Relaxed structures: CaHBr

Biaxial strain was applied to CaHBr in the (001) plane. Positive strain is tensile. The atoms and the rest of the lattice relaxed, so that the only stress is the imposed one.

CaHBr (P4/nmm), -1% biaxial strain in the (001) plane, relaxed in PBE+D3(BJ):
{"group": "P4/nmm", "origin": 2, "cell": {"a": 3.786, "c": 7.921}, "sites": [["Br", "2c", 0.25, 0.25, 0.6702], ["Ca", "2c", 0.25, 0.25, 0.162], ["H", "2a", 0.25, 0.75, 0]]}

CaHBr (P4/nmm), +1% biaxial strain in the (001) plane, relaxed in PBE+D3(BJ):
{"group": "P4/nmm", "origin": 2, "cell": {"a": 3.863, "c": 7.616}, "sites": [["Br", "2c", 0.25, 0.25, 0.6667], ["Ca", "2c", 0.25, 0.25, 0.1655], ["H", "2a", 0.25, 0.75, 0]]}

CaHBr (P4/nmm), +2% biaxial strain in the (001) plane, relaxed in PBE+D3(BJ):
{"group": "P4/nmm", "origin": 2, "cell": {"a": 3.901, "c": 7.441}, "sites": [["Br", "2c", 0.25, 0.25, 0.6641], ["Ca", "2c", 0.25, 0.25, 0.1679], ["H", "2a", 0.25, 0.75, 0]]}

CaHBr (P4/nmm), +2% biaxial strain in the (001) plane, other dimensions held, relaxed in PBE+D3(BJ):
{"group": "P4/nmm", "origin": 2, "cell": {"a": 3.901, "c": 7.778}, "sites": [["Br", "2c", 0.25, 0.25, 0.6721], ["Ca", "2c", 0.25, 0.25, 0.162], ["H", "2a", 0.25, 0.75, 0]]}
